Relaxed structures from a DFT study of GaN (P63mc) with Te on 6.25% of the N sites (2.7×10²¹ cm⁻³); periodic array of neutral dopants, at the undoped r2SCAN lattice

They can include metastable forms, forms that only their symmetry keeps from distorting, and reference structures, such as a clean host or a free molecule. Many lattices were held, and may come from another functional.

A doped cell (Ga16N15Te), relaxed in r2SCAN on the undoped crystal's lattice:
{"group": "P3m1", "cell": {"a": 6.368, "c": 10.369}, "sites": [["Ga", "1a", 0, 0, 0.2465], ["Ga", "1a", 0, 0, 0.7532], ["Ga", "1b", "1/3", "2/3", 0.0507], ["Ga", "1b", "1/3", "2/3", 0.4964], ["Ga", "3d", 0.3271, 0.1635, 0.495], ["Ga", "3d", 0.3339, 0.167, 0.0027], ["Ga", "3d", 0.504, 0.0079, 0.2573], ["Ga", "3d", 0.5337, 0.0675, 0.7307], ["N", "1a", 0, 0, 0.0618], ["N", "1a", 0, 0, 0.564], ["N", "1b", "1/3", "2/3", 0.3065], ["N", "3d", 0.3249, 0.1625, 0.8169], ["N", "3d", 0.3274, 0.1637, 0.3115], ["N", "3d", 0.5012, 0.0024, 0.5478], ["N", "3d", 0.5056, 0.0111, 0.0723], ["Te", "1b", "1/3", "2/3", 0.817]]}
